Relaxed structures: IrAl

A uniaxial stress strained IrAl along [001]. Positive strain is tensile. The atoms and the rest of the lattice relaxed, so that the only stress is the imposed one.

IrAl (Pm-3m), relaxed in WC (ABINIT):
{"group": "Pm-3m", "cell": {"a": 2.997}, "sites": [["Al", "1b", 0.5, 0.5, 0.5], ["Ir", "1a", 0, 0, 0]]}

IrAl (Pm-3m), relaxed in OFR2 (VASP):
{"group": "Pm-3m", "cell": {"a": 2.989}, "sites": [["Al", "1b", 0.5, 0.5, 0.5], ["Ir", "1a", 0, 0, 0]]}

IrAl (Pm-3m), relaxed in MS2 (GPAW):
{"group": "Pm-3m", "cell": {"a": 2.99}, "sites": [["Al", "1b", 0.5, 0.5, 0.5], ["Ir", "1a", 0, 0, 0]]}

IrAl (Pm-3m), -0.75% uniaxial strain along [001], relaxed in r2SCAN (VASP):
{"group": "P4/mmm", "cell": {"a": 3.0, "c": 2.972}, "sites": [["Al", "1d", 0.5, 0.5, 0.5], ["Ir", "1a", 0, 0, 0]]}

IrAl (Pm-3m), -0.75% uniaxial strain along [001], relaxed in PBEsol (Quantum ESPRESSO):
{"group": "P4/mmm", "cell": {"a": 2.996, "c": 2.967}, "sites": [["Al", "1d", 0.5, 0.5, 0.5], ["Ir", "1a", 0, 0, 0]]}

IrAl (Pm-3m), -0.75% uniaxial strain along [001], relaxed in OFR2 (VASP):
{"group": "P4/mmm", "cell": {"a": 2.996, "c": 2.967}, "sites": [["Al", "1d", 0.5, 0.5, 0.5], ["Ir", "1a", 0, 0, 0]]}

IrAl (Pm-3m), -0.75% uniaxial strain along [001], relaxed in HSE06 (VASP):
{"group": "P4/mmm", "cell": {"a": 2.995, "c": 2.965}, "sites": [["Al", "1d", 0.5, 0.5, 0.5], ["Ir", "1a", 0, 0, 0]]}

IrAl (Pm-3m), +0.75% uniaxial strain along [001], relaxed in r2SCAN (VASP):
{"group": "P4/mmm", "cell": {"a": 2.987, "c": 3.016}, "sites": [["Al", "1d", 0.5, 0.5, 0.5], ["Ir", "1a", 0, 0, 0]]}

IrAl (Pm-3m), +0.75% uniaxial strain along [001], relaxed in PBEsol (Quantum ESPRESSO):
{"group": "P4/mmm", "cell": {"a": 2.982, "c": 3.012}, "sites": [["Al", "1d", 0.5, 0.5, 0.5], ["Ir", "1a", 0, 0, 0]]}

IrAl (Pm-3m), +0.75% uniaxial strain along [001], relaxed in OFR2 (VASP):
{"group": "P4/mmm", "cell": {"a": 2.982, "c": 3.012}, "sites": [["Al", "1d", 0.5, 0.5, 0.5], ["Ir", "1a", 0, 0, 0]]}

IrAl (Pm-3m), +0.75% uniaxial strain along [001], relaxed in HSE06 (VASP):
{"group": "P4/mmm", "cell": {"a": 2.98, "c": 3.01}, "sites": [["Al", "1d", 0.5, 0.5, 0.5], ["Ir", "1a", 0, 0, 0]]}

IrAl (Pm-3m), +1.5% uniaxial strain along [001], relaxed in r2SCAN (VASP):
{"group": "P4/mmm", "cell": {"a": 2.978, "c": 3.039}, "sites": [["Al", "1d", 0.5, 0.5, 0.5], ["Ir", "1a", 0, 0, 0]]}

IrAl (Pm-3m), +1.5% uniaxial strain along [001], relaxed in PBEsol (Quantum ESPRESSO):
{"group": "P4/mmm", "cell": {"a": 2.972, "c": 3.034}, "sites": [["Al", "1d", 0.5, 0.5, 0.5], ["Ir", "1a", 0, 0, 0]]}

IrAl (Pm-3m), +1.5% uniaxial strain along [001], relaxed in WC (ABINIT):
{"group": "P4/mmm", "cell": {"a": 2.979, "c": 3.042}, "sites": [["Al", "1d", 0.5, 0.5, 0.5], ["Ir", "1a", 0, 0, 0]]}

IrAl (Pm-3m), +1.5% uniaxial strain along [001], relaxed in OFR2 (VASP):
{"group": "P4/mmm", "cell": {"a": 2.972, "c": 3.034}, "sites": [["Al", "1d", 0.5, 0.5, 0.5], ["Ir", "1a", 0, 0, 0]]}

IrAl (Pm-3m), +1.5% uniaxial strain along [001], relaxed in MS2 (GPAW):
{"group": "P4/mmm", "cell": {"a": 2.972, "c": 3.034}, "sites": [["Al", "1d", 0.5, 0.5, 0.5], ["Ir", "1a", 0, 0, 0]]}

IrAl (Pm-3m), +1.5% uniaxial strain along [001], relaxed in HSE06 (VASP):
{"group": "P4/mmm", "cell": {"a": 2.962, "c": 3.032}, "sites": [["Al", "1d", 0.5, 0.5, 0.5], ["Ir", "1a", 0, 0, 0]]}

IrAl (Pm-3m), +1.5% uniaxial strain along [001], other dimensions held, relaxed in r2SCAN (VASP):
{"group": "P4/mmm", "cell": {"a": 2.994, "c": 3.039}, "sites": [["Al", "1d", 0.5, 0.5, 0.5], ["Ir", "1a", 0, 0, 0]]}

IrAl (Pm-3m), +1.5% uniaxial strain along [001], other dimensions held, relaxed in PBEsol (Quantum ESPRESSO):
{"group": "P4/mmm", "cell": {"a": 2.989, "c": 3.034}, "sites": [["Al", "1d", 0.5, 0.5, 0.5], ["Ir", "1a", 0, 0, 0]]}

IrAl (Pm-3m), +1.5% uniaxial strain along [001], other dimensions held, relaxed in OFR2 (VASP):
{"group": "P4/mmm", "cell": {"a": 2.989, "c": 3.034}, "sites": [["Al", "1d", 0.5, 0.5, 0.5], ["Ir", "1a", 0, 0, 0]]}

IrAl (Pm-3m), +1.5% uniaxial strain along [001], other dimensions held, relaxed in HSE06 (VASP):
{"group": "P4/mmm", "cell": {"a": 2.988, "c": 3.032}, "sites": [["Al", "1d", 0.5, 0.5, 0.5], ["Ir", "1a", 0, 0, 0]]}
